Relaxed structures: W4Mo5

The amount of V in W4Mo5 was varied, by putting it in place of one W atom in cells of 27, 18 and 9 atoms. In each cell the atoms and the lattice relaxed.

W4Mo5 (I4/mmm), relaxed in PBEsol:
{"group": "I4/mmm", "cell": {"a": 9.417, "c": 3.143}, "sites": [["Mo", "2a", 0, 0, 0], ["Mo", "8i", 0, 0.3335, 0], ["W", "8h", 0.1666, 0.1666, 0.5]]}

W4Mo5 (I4/mmm), relaxed in HSE06:
{"group": "I4/mmm", "cell": {"a": 9.438, "c": 3.15}, "sites": [["Mo", "2a", 0, 0, 0], ["Mo", "8i", 0, 0.3339, 0], ["W", "8h", 0.1663, 0.1663, 0.5]]}

V substituting for W in W4Mo5 (I4/mmm), 8.33% V, relaxed in r2SCAN:
{"group": "Fmm2", "cell": {"a": 9.45, "b": 13.374, "c": 13.372}, "sites": [["Mo", "4a", 0, 0, 0.3334], ["Mo", "8c", 0, 0.1662, 0.5005], ["Mo", "8c", 0, 0.1668, 0.1666], ["Mo", "8d", 0.166, 0, 0.8327], ["Mo", "16e", 0.1659, 0.1659, 0.6666], ["Mo", "16e", 0.1668, 0.1666, 0.0001], ["V", "4a", 0, 0, 0.6669], ["W", "4a", 0, 0, 0.9999], ["W", "8c", 0, 0.1661, 0.8328], ["W", "8d", 0.1659, 0, 0.5007], ["W", "8d", 0.1678, 0, 0.1667], ["W", "16e", 0.1668, 0.1666, 0.3333]]}

V substituting for W in W4Mo5 (I4/mmm), 8.33% V, relaxed in PBEsol:
{"group": "Fmm2", "cell": {"a": 9.397, "b": 13.298, "c": 13.295}, "sites": [["Mo", "4a", 0, 0, 0.3334], ["Mo", "8c", 0, 0.1662, 0.5006], ["Mo", "8c", 0, 0.1668, 0.1666], ["Mo", "8d", 0.1659, 0, 0.8326], ["Mo", "16e", 0.1658, 0.1659, 0.6666], ["Mo", "16e", 0.1668, 0.1667, 0.0001], ["V", "4a", 0, 0, 0.6668], ["W", "4a", 0, 0, 0.9999], ["W", "8c", 0, 0.1661, 0.8327], ["W", "8d", 0.1657, 0, 0.5008], ["W", "8d", 0.1678, 0, 0.1667], ["W", "16e", 0.1668, 0.1666, 0.3333]]}

V substituting for W in W4Mo5 (I4/mmm), 8.33% V, relaxed in HSE06:
{"group": "Fmm2", "cell": {"a": 9.419, "b": 13.326, "c": 13.321}, "sites": [["Mo", "4a", 0, 0, 0.3335], ["Mo", "8c", 0, 0.1665, 0.5007], ["Mo", "8c", 0, 0.167, 0.1664], ["Mo", "8d", 0.1658, 0, 0.8325], ["Mo", "16e", 0.1657, 0.166, 0.6664], ["Mo", "16e", 0.1668, 0.1669, 0.0003], ["V", "4a", 0, 0, 0.6671], ["W", "4a", 0, 0, 0.9996], ["W", "8c", 0, 0.1659, 0.8328], ["W", "8d", 0.1656, 0, 0.5007], ["W", "8d", 0.1676, 0, 0.1669], ["W", "16e", 0.1668, 0.1663, 0.3332]]}

V substituting for W in W4Mo5 (I4/mmm), 12.5% V, relaxed in r2SCAN:
18
Lattice="0 -0.014 6.3045 -4.7175 -4.7169 -1.5657 4.7182 -4.7176 -1.5656" pbc="T T T"
Mo 0.003 -6.294 0.014
W 3.146 -3.151 0.008
W -3.141 -3.144 -0.001
Mo -0.006 -3.144 -0.001
W 1.58 -7.863 1.604
Mo -1.572 -4.722 1.586
Mo 1.578 -4.729 1.595
Mo 4.713 -4.728 1.594
W -1.572 -1.576 1.579
W 1.568 -1.577 1.579
Mo 0.01 -6.301 3.166
W 3.146 -3.166 3.16
Mo -0.008 -3.146 3.169
Mo -1.572 -4.721 4.739
Mo 1.579 -4.741 4.73
V -1.569 -1.581 4.731
W 1.562 -1.584 4.731
Mo -0.007 -0.022 6.296

V substituting for W in W4Mo5 (I4/mmm), 12.5% V, relaxed in PBEsol:
18
Lattice="0.0002 -0.0068 6.2689 -4.6886 -4.6908 -1.5623 4.6894 -4.6916 -1.5619" pbc="T T T"
Mo 0.003 -6.256 0.007
W -3.12 -3.124 -0.006
Mo -0.007 -3.126 -0.006
W 3.127 -3.132 0.003
W 1.572 -7.814 1.587
Mo -1.561 -4.692 1.573
Mo 1.568 -4.7 1.582
Mo 4.684 -4.699 1.581
W -1.562 -1.565 1.569
W 1.559 -1.566 1.569
Mo 0.01 -6.259 3.141
Mo -0.009 -3.124 3.148
W 3.126 -3.143 3.138
Mo -1.56 -4.689 4.707
Mo 1.569 -4.709 4.697
V -1.561 -1.568 4.703
W 1.553 -1.57 4.703
Mo -0.007 -0.015 6.26

V substituting for W in W4Mo5 (I4/mmm), 12.5% V, relaxed in HSE06:
18
Lattice="-0.0002 -0.0191 6.2814 -4.7013 -4.697 -1.5559 4.7033 -4.6988 -1.5562" pbc="T T T"
Mo 0.004 -6.266 0.019
W -3.13 -3.132 0
Mo -0.007 -3.135 0.001
W 3.138 -3.142 0.011
W 1.575 -7.835 1.607
Mo -1.562 -4.705 1.584
Mo 1.57 -4.713 1.594
Mo 4.697 -4.713 1.593
W -1.564 -1.569 1.574
W 1.56 -1.57 1.574
Mo 0.01 -6.275 3.159
W 3.138 -3.158 3.15
Mo -0.009 -3.14 3.161
Mo -1.562 -4.708 4.726
Mo 1.571 -4.728 4.715
V -1.563 -1.578 4.715
W 1.555 -1.58 4.715
Mo -0.008 -0.028 6.271

V substituting for W in W4Mo5 (I4/mmm), 25% V, relaxed in r2SCAN:
9
Lattice="0 0 -3.1397 4.7069 -4.7069 -1.5699 -4.7062 -4.7062 1.5699" pbc="T T T"
Mo 0.014 -6.274 -3.14
W 3.138 -3.153 -3.14
Mo -1.567 -4.693 -1.57
Mo 1.58 -4.721 -1.57
V -1.565 -1.565 -1.57
W 1.554 -1.568 -1.57
W -3.126 -3.126 0
Mo -0.014 -3.127 0
Mo -0.012 -0.012 0

V substituting for W in W4Mo5 (I4/mmm), 25% V, relaxed in PBEsol:
9
Lattice="0 0 -3.1216 4.6789 -4.6789 -1.5608 -4.6771 -4.6771 1.5608" pbc="T T T"
Mo 0.015 -6.234 -3.122
W 3.12 -3.134 -3.122
Mo -1.555 -4.664 -1.561
Mo 1.571 -4.694 -1.561
V -1.556 -1.556 -1.561
W 1.544 -1.559 -1.561
W -3.105 -3.105 0
Mo -0.015 -3.108 0
Mo -0.013 -0.013 0

V substituting for W in W4Mo5 (I4/mmm), 25% V, relaxed in HSE06:
9
Lattice="0 0 -3.1272 4.6909 -4.6909 -1.5636 -4.6875 -4.6875 1.5636" pbc="T T T"
Mo 0.014 -6.246 -3.127
W 3.13 -3.144 -3.127
Mo -1.556 -4.677 -1.564
Mo 1.573 -4.706 -1.564
V -1.558 -1.558 -1.564
W 1.546 -1.561 -1.564
W -3.111 -3.111 0
Mo -0.015 -3.118 0
Mo -0.014 -0.014 0
